Relaxed structures: HfZr2Co3

In HfZr2Co3, one Zr atom in 12 (site 1 of 3) was replaced by Sc, V or Mn. All runs used one cell of 36 atoms, in which the atoms and the lattice relaxed.

HfZr2Co3 (P-3m1), spin-polarized, relaxed in r2SCAN:
{"group": "P-3m1", "cell": {"a": 4.519, "c": 11.076}, "sites": [["Co", "2c", 0, 0, 0.2483], ["Co", "2d", "1/3", "2/3", 0.4152], ["Co", "2d", "1/3", "2/3", 0.917], ["Hf", "2d", "1/3", "2/3", 0.1664], ["Zr", "1a", 0, 0, 0], ["Zr", "1b", 0, 0, 0.5], ["Zr", "2d", "1/3", "2/3", 0.6682]]}

Sc substituting for Zr (site 1 of 3) in HfZr2Co3 (P-3m1), 1 in 12, spin-polarized, relaxed in r2SCAN:
{"group": "P-31m", "cell": {"a": 7.818, "c": 11.068}, "sites": [["Co", "2e", 0, 0, 0.2501], ["Co", "4h", "1/3", "2/3", 0.2482], ["Co", "6k", 0, 0.333, 0.4149], ["Co", "6k", 0, 0.3357, 0.9163], ["Hf", "6k", 0, 0.3305, 0.1649], ["Sc", "1a", 0, 0, 0], ["Zr", "1b", 0, 0, 0.5], ["Zr", "2c", "1/3", "2/3", 0], ["Zr", "2d", "1/3", "2/3", 0.5], ["Zr", "6k", 0, 0.334, 0.6688]]}

Sc substituting for Zr (site 1 of 3) in HfZr2Co3 (P-3m1), 1 in 12, spin-polarized, relaxed in PBEsol (doubtful):
{"group": "P-31m", "cell": {"a": 7.65, "c": 10.844}, "sites": [["Co", "2e", 0, 0, 0.2492], ["Co", "4h", "1/3", "2/3", 0.2463], ["Co", "6k", 0, 0.3327, 0.4124], ["Co", "6k", 0, 0.3366, 0.9161], ["Hf", "6k", 0, 0.3302, 0.1653], ["Sc", "1a", 0, 0, 0], ["Zr", "1b", 0, 0, 0.5], ["Zr", "2c", "1/3", "2/3", 0], ["Zr", "2d", "1/3", "2/3", 0.5], ["Zr", "6k", 0, 0.3343, 0.6676]]}

V substituting for Zr (site 1 of 3) in HfZr2Co3 (P-3m1), 1 in 12, spin-polarized, relaxed in r2SCAN:
{"group": "P-31m", "cell": {"a": 7.787, "c": 11.024}, "sites": [["Co", "2e", 0, 0, 0.249], ["Co", "4h", "1/3", "2/3", 0.247], ["Co", "6k", 0, 0.3319, 0.4144], ["Co", "6k", 0, 0.3351, 0.9171], ["Hf", "6k", 0, 0.3226, 0.1608], ["V", "1a", 0, 0, 0], ["Zr", "1b", 0, 0, 0.5], ["Zr", "2c", "1/3", "2/3", 0], ["Zr", "2d", "1/3", "2/3", 0.5], ["Zr", "6k", 0, 0.3364, 0.6699]]}

V substituting for Zr (site 1 of 3) in HfZr2Co3 (P-3m1), 1 in 12, spin-polarized, relaxed in PBEsol:
{"group": "P-31m", "cell": {"a": 7.643, "c": 10.83}, "sites": [["Co", "2e", 0, 0, 0.2486], ["Co", "4h", "1/3", "2/3", 0.2453], ["Co", "6k", 0, 0.33, 0.4127], ["Co", "6k", 0, 0.3349, 0.9173], ["Hf", "6k", 0, 0.3212, 0.1611], ["V", "1a", 0, 0, 0], ["Zr", "1b", 0, 0, 0.5], ["Zr", "2c", "1/3", "2/3", 0], ["Zr", "2d", "1/3", "2/3", 0.5], ["Zr", "6k", 0, 0.3376, 0.669]]}

Mn substituting for Zr (site 1 of 3) in HfZr2Co3 (P-3m1), 1 in 12, spin-polarized, relaxed in r2SCAN:
{"group": "P-31m", "cell": {"a": 7.786, "c": 11.024}, "sites": [["Co", "2e", 0, 0, 0.247], ["Co", "4h", "1/3", "2/3", 0.247], ["Co", "6k", 0, 0.3324, 0.414], ["Co", "6k", 0, 0.3327, 0.9173], ["Hf", "6k", 0, 0.3255, 0.1616], ["Mn", "1a", 0, 0, 0], ["Zr", "1b", 0, 0, 0.5], ["Zr", "2c", "1/3", "2/3", 0], ["Zr", "2d", "1/3", "2/3", 0.5], ["Zr", "6k", 0, 0.3355, 0.6698]]}

Mn substituting for Zr (site 1 of 3) in HfZr2Co3 (P-3m1), 1 in 12, spin-polarized, relaxed in PBEsol:
{"group": "P-31m", "cell": {"a": 7.629, "c": 10.834}, "sites": [["Co", "2e", 0, 0, 0.2459], ["Co", "4h", "1/3", "2/3", 0.2444], ["Co", "6k", 0, 0.3302, 0.4111], ["Co", "6k", 0, 0.3329, 0.9174], ["Hf", "6k", 0, 0.3228, 0.1613], ["Mn", "1a", 0, 0, 0], ["Zr", "1b", 0, 0, 0.5], ["Zr", "2c", "1/3", "2/3", 0], ["Zr", "2d", "1/3", "2/3", 0.5], ["Zr", "6k", 0, 0.3368, 0.6686]]}
